Relaxed structures: SrS

One point defect at a time was put into SrS: Sr vacancy; Li interstitial; H interstitial. The perfect cell has 32 atoms. Its lattice was held, and the atoms relaxed.

A neutral Sr vacancy in SrS (Fm-3m), 32-atom cell, spin-polarized, relaxed in PBE (GPAW):
{"group": "Im-3m", "cell": {"a": 12.12}, "sites": [["S", "8c", 0.25, 0.25, 0.25], ["S", "12d", 0, 0.25, 0.5], ["S", "12e", 0, 0, 0.2593], ["Sr", "6b", 0, 0, 0.5], ["Sr", "24h", 0, 0.2477, 0.2477]]}

A neutral Li interstitial in SrS (Fm-3m), 32-atom cell, spin-polarized, relaxed in PBE (GPAW):
{"group": "I-43m", "cell": {"a": 12.12}, "sites": [["Li", "2a", 0, 0, 0], ["S", "8c", 0.1172, 0.1172, 0.8828], ["S", "24g", 0.1209, 0.3725, 0.6275], ["Sr", "8c", 0.1372, 0.1372, 0.1372], ["Sr", "24g", 0.1223, 0.1223, 0.6269]]}

A neutral H interstitial in SrS (Fm-3m), 32-atom cell, spin-polarized, relaxed in PBE (GPAW):
{"group": "I-43m", "cell": {"a": 12.12}, "sites": [["H", "2a", 0, 0, 0], ["S", "8c", 0.128, 0.128, 0.872], ["S", "24g", 0.1244, 0.1244, 0.3742], ["Sr", "8c", 0.1232, 0.1232, 0.1232], ["Sr", "24g", 0.1236, 0.3745, 0.3745]]}
